Relaxed structures: W2Mo2Se7Te

Biaxial strain was applied to W2Mo2Se7Te in the (001) plane. Positive strain is tensile. Indices refer to the conventional cell of the ordered crystal (Pm). On the hexagonal axes of the simpler crystal in which Se and Te aren't told apart, (001) is of the type {0001}. The atoms and the rest of the lattice relaxed, so that the only stress is the imposed one.

W2Mo2Se7Te (Pm), -2% biaxial strain in the (001) plane, relaxed in PBE+D3(BJ) (VASP):
{"group": "Pm", "cell": {"a": 5.607, "b": 3.241, "c": 13.03, "beta": 90.03}, "sites": [["Mo", "1a", 0.8331, 0, 0.7468], ["Mo", "1b", 0.3339, 0.5, 0.7475], ["Se", "1a", 0.1656, 0, 0.8766], ["Se", "1a", 0.1673, 0, 0.6176], ["Se", "1a", 0.8322, 0, 0.3874], ["Se", "1a", 0.833, 0, 0.1248], ["Se", "1b", 0.3341, 0.5, 0.3853], ["Se", "1b", 0.6663, 0.5, 0.6173], ["Se", "1b", 0.6686, 0.5, 0.8771], ["Te", "1b", 0.333, 0.5, 0.1073], ["W", "1a", 0.1636, 0, 0.2564], ["W", "1b", 0.6693, 0.5, 0.2559]]}

W2Mo2Se7Te (Pm), -1% biaxial strain in the (001) plane, relaxed in PBE+D3(BJ) (VASP):
{"group": "Pm", "cell": {"a": 5.664, "b": 3.274, "c": 12.975, "beta": 90.03}, "sites": [["Mo", "1a", 0.8331, 0, 0.7469], ["Mo", "1b", 0.3339, 0.5, 0.7476], ["Se", "1a", 0.1656, 0, 0.8762], ["Se", "1a", 0.1673, 0, 0.618], ["Se", "1a", 0.8321, 0, 0.3871], ["Se", "1a", 0.833, 0, 0.1251], ["Se", "1b", 0.3342, 0.5, 0.3847], ["Se", "1b", 0.6662, 0.5, 0.6177], ["Se", "1b", 0.6685, 0.5, 0.8767], ["Te", "1b", 0.3332, 0.5, 0.1078], ["W", "1a", 0.1631, 0, 0.2564], ["W", "1b", 0.6699, 0.5, 0.2559]]}

W2Mo2Se7Te (Pm), +1% biaxial strain in the (001) plane, relaxed in PBE+D3(BJ) (VASP):
{"group": "Pm", "cell": {"a": 5.779, "b": 3.34, "c": 12.867, "beta": 90.02}, "sites": [["Mo", "1a", 0.8331, 0, 0.7469], ["Mo", "1b", 0.3338, 0.5, 0.7476], ["Se", "1a", 0.1655, 0, 0.8756], ["Se", "1a", 0.1673, 0, 0.6187], ["Se", "1a", 0.8319, 0, 0.3865], ["Se", "1a", 0.833, 0, 0.1257], ["Se", "1b", 0.3344, 0.5, 0.3834], ["Se", "1b", 0.6662, 0.5, 0.6185], ["Se", "1b", 0.6684, 0.5, 0.876], ["Te", "1b", 0.3333, 0.5, 0.109], ["W", "1a", 0.1621, 0, 0.2563], ["W", "1b", 0.6709, 0.5, 0.2558]]}

W2Mo2Se7Te (Pm), +2% biaxial strain in the (001) plane, relaxed in PBE+D3(BJ) (VASP):
{"group": "Pm", "cell": {"a": 5.836, "b": 3.373, "c": 12.815, "beta": 90.02}, "sites": [["Mo", "1a", 0.8331, 0, 0.7469], ["Mo", "1b", 0.3338, 0.5, 0.7476], ["Se", "1a", 0.1656, 0, 0.8753], ["Se", "1a", 0.1673, 0, 0.6191], ["Se", "1a", 0.8317, 0, 0.3862], ["Se", "1a", 0.833, 0, 0.126], ["Se", "1b", 0.3345, 0.5, 0.3828], ["Se", "1b", 0.6662, 0.5, 0.6189], ["Se", "1b", 0.6684, 0.5, 0.8757], ["Te", "1b", 0.3333, 0.5, 0.1095], ["W", "1a", 0.1616, 0, 0.2563], ["W", "1b", 0.6714, 0.5, 0.2558]]}

W2Mo2Se7Te (Pm), +2% biaxial strain in the (001) plane, other dimensions held, relaxed in PBE+D3(BJ) (VASP):
{"group": "Pm", "cell": {"a": 5.836, "b": 3.373, "c": 12.919, "beta": 90.02}, "sites": [["Mo", "1a", 0.8332, 0, 0.7469], ["Mo", "1b", 0.3338, 0.5, 0.7476], ["Se", "1a", 0.1657, 0, 0.8744], ["Se", "1a", 0.1673, 0, 0.62], ["Se", "1a", 0.8318, 0, 0.3852], ["Se", "1a", 0.8329, 0, 0.127], ["Se", "1b", 0.3344, 0.5, 0.3819], ["Se", "1b", 0.6663, 0.5, 0.6198], ["Se", "1b", 0.6683, 0.5, 0.8747], ["Te", "1b", 0.3333, 0.5, 0.1105], ["W", "1a", 0.1616, 0, 0.2562], ["W", "1b", 0.6713, 0.5, 0.2558]]}
